Relaxed structures: Ta3Ni

In Ta3Ni, one Ta atom in 24 was replaced by Sc or Hf. All runs used one cell of 32 atoms, in which the atoms and the lattice relaxed.

Ta3Ni (Pm-3n), relaxed in BEEF-vdW (VASP):
{"group": "Pm-3n", "cell": {"a": 5.105}, "sites": [["Ni", "2a", 0, 0, 0], ["Ta", "6d", 0, 0.25, 0.5]]}

Ta3Ni (Pm-3n), relaxed in r2SCAN+SOC (our DFT code):
{"group": "Pm-3n", "cell": {"a": 5.063}, "sites": [["Ni", "2a", 0, 0, 0], ["Ta", "6d", 0, 0.25, 0.5]]}

Sc substituting for Ta in Ta3Ni (Pm-3n), 1 in 24, relaxed in r2SCAN (our DFT code):
{"group": "I-4m2", "cell": {"a": 10.143, "c": 10.131}, "sites": [["Ni", "8i", 0, 0.2463, 0.8749], ["Ni", "8i", 0, 0.2497, 0.373], ["Sc", "2d", 0, 0.5, 0.75], ["Ta", "2a", 0, 0, 0], ["Ta", "2b", 0, 0, 0.5], ["Ta", "2c", 0, 0.5, 0.25], ["Ta", "4e", 0, 0, 0.2496], ["Ta", "4f", 0, 0.5, 0.0022], ["Ta", "16j", 0.1249, 0.2504, 0.1245], ["Ta", "16j", 0.1253, 0.2483, 0.6236]]}

Sc substituting for Ta in Ta3Ni (Pm-3n), 1 in 24, relaxed in PBEsol (our DFT code):
{"group": "I-4m2", "cell": {"a": 10.09, "c": 10.07}, "sites": [["Ni", "8i", 0, 0.2464, 0.8749], ["Ni", "8i", 0, 0.2498, 0.3733], ["Sc", "2d", 0, 0.5, 0.75], ["Ta", "2a", 0, 0, 0], ["Ta", "2b", 0, 0, 0.5], ["Ta", "2c", 0, 0.5, 0.25], ["Ta", "4e", 0, 0, 0.2497], ["Ta", "4f", 0, 0.5, 0.0015], ["Ta", "16j", 0.1249, 0.2505, 0.1245], ["Ta", "16j", 0.1253, 0.2484, 0.6238]]}

Sc substituting for Ta in Ta3Ni (Pm-3n), 1 in 24, relaxed in BEEF-vdW (VASP):
{"group": "I-4m2", "cell": {"a": 10.225, "c": 10.211}, "sites": [["Ni", "8i", 0, 0.2468, 0.8748], ["Ni", "8i", 0, 0.2499, 0.3732], ["Sc", "2d", 0, 0.5, 0.75], ["Ta", "2a", 0, 0, 0], ["Ta", "2b", 0, 0, 0.5], ["Ta", "2c", 0, 0.5, 0.25], ["Ta", "4e", 0, 0, 0.2496], ["Ta", "4f", 0, 0.5, 0.0018], ["Ta", "16j", 0.1249, 0.2505, 0.1245], ["Ta", "16j", 0.1253, 0.2482, 0.6237]]}

Sc substituting for Ta in Ta3Ni (Pm-3n), 1 in 24, relaxed in r2SCAN+SOC (our DFT code):
{"group": "I-4m2", "cell": {"a": 10.141, "c": 10.125}, "sites": [["Ni", "8i", 0, 0.2462, 0.8749], ["Ni", "8i", 0, 0.2497, 0.373], ["Sc", "2d", 0, 0.5, 0.75], ["Ta", "2a", 0, 0, 0], ["Ta", "2b", 0, 0, 0.5], ["Ta", "2c", 0, 0.5, 0.25], ["Ta", "4e", 0, 0, 0.2496], ["Ta", "4f", 0, 0.5, 0.0019], ["Ta", "16j", 0.1249, 0.2505, 0.1244], ["Ta", "16j", 0.1254, 0.2482, 0.6236]]}

Sc substituting for Ta in Ta3Ni (Pm-3n), 1 in 24, relaxed in HSE06 (our DFT code):
{"group": "I-4m2", "cell": {"a": 10.144, "c": 10.14}, "sites": [["Ni", "8i", 0, 0.2457, 0.8742], ["Ni", "8i", 0, 0.2496, 0.372], ["Sc", "2d", 0, 0.5, 0.75], ["Ta", "2a", 0, 0, 0], ["Ta", "2b", 0, 0, 0.5], ["Ta", "2c", 0, 0.5, 0.25], ["Ta", "4e", 0, 0, 0.2495], ["Ta", "4f", 0, 0.5, 0.0026], ["Ta", "16j", 0.1248, 0.2506, 0.1241], ["Ta", "16j", 0.1254, 0.2483, 0.6233]]}

Hf substituting for Ta in Ta3Ni (Pm-3n), 1 in 24, relaxed in r2SCAN (our DFT code):
{"group": "I-4m2", "cell": {"a": 10.144, "c": 10.149}, "sites": [["Hf", "2d", 0, 0.5, 0.75], ["Ni", "8i", 0, 0.2479, 0.8747], ["Ni", "8i", 0, 0.2501, 0.3735], ["Ta", "2a", 0, 0, 0], ["Ta", "2b", 0, 0, 0.5], ["Ta", "2c", 0, 0.5, 0.25], ["Ta", "4e", 0, 0, 0.2498], ["Ta", "4f", 0, 0.5, 0.0033], ["Ta", "16j", 0.1248, 0.2499, 0.1246], ["Ta", "16j", 0.1253, 0.2481, 0.6237]]}

Hf substituting for Ta in Ta3Ni (Pm-3n), 1 in 24, relaxed in PBEsol (our DFT code):
{"group": "I-4m2", "cell": {"a": 10.09, "c": 10.093}, "sites": [["Hf", "2d", 0, 0.5, 0.75], ["Ni", "8i", 0, 0.248, 0.8748], ["Ni", "8i", 0, 0.2501, 0.3738], ["Ta", "2a", 0, 0, 0], ["Ta", "2b", 0, 0, 0.5], ["Ta", "2c", 0, 0.5, 0.25], ["Ta", "4e", 0, 0, 0.2498], ["Ta", "4f", 0, 0.5, 0.003], ["Ta", "16j", 0.1249, 0.2499, 0.1247], ["Ta", "16j", 0.1253, 0.2481, 0.6238]]}

Hf substituting for Ta in Ta3Ni (Pm-3n), 1 in 24, relaxed in BEEF-vdW (VASP):
{"group": "I-4m2", "cell": {"a": 10.225, "c": 10.231}, "sites": [["Hf", "2d", 0, 0.5, 0.75], ["Ni", "8i", 0, 0.2482, 0.8746], ["Ni", "8i", 0, 0.2502, 0.3736], ["Ta", "2a", 0, 0, 0], ["Ta", "2b", 0, 0, 0.5], ["Ta", "2c", 0, 0.5, 0.25], ["Ta", "4e", 0, 0, 0.2498], ["Ta", "4f", 0, 0.5, 0.0032], ["Ta", "16j", 0.1248, 0.2499, 0.1246], ["Ta", "16j", 0.1253, 0.2481, 0.6237]]}

Hf substituting for Ta in Ta3Ni (Pm-3n), 1 in 24, relaxed in r2SCAN+SOC (our DFT code):
{"group": "I-4m2", "cell": {"a": 10.141, "c": 10.145}, "sites": [["Hf", "2d", 0, 0.5, 0.75], ["Ni", "8i", 0, 0.248, 0.8746], ["Ni", "8i", 0, 0.2501, 0.3735], ["Ta", "2a", 0, 0, 0], ["Ta", "2b", 0, 0, 0.5], ["Ta", "2c", 0, 0.5, 0.25], ["Ta", "4e", 0, 0, 0.2498], ["Ta", "4f", 0, 0.5, 0.0031], ["Ta", "16j", 0.1248, 0.2499, 0.1246], ["Ta", "16j", 0.1253, 0.2481, 0.6237]]}

Hf substituting for Ta in Ta3Ni (Pm-3n), 1 in 24, relaxed in HSE06 (our DFT code):
{"group": "I-4m2", "cell": {"a": 10.148, "c": 10.155}, "sites": [["Hf", "2d", 0, 0.5, 0.75], ["Ni", "8i", 0, 0.2475, 0.8741], ["Ni", "8i", 0, 0.2501, 0.3726], ["Ta", "2a", 0, 0, 0], ["Ta", "2b", 0, 0, 0.5], ["Ta", "2c", 0, 0.5, 0.25], ["Ta", "4e", 0, 0, 0.2498], ["Ta", "4f", 0, 0.5, 0.0036], ["Ta", "16j", 0.1248, 0.25, 0.1242], ["Ta", "16j", 0.1253, 0.248, 0.6233]]}
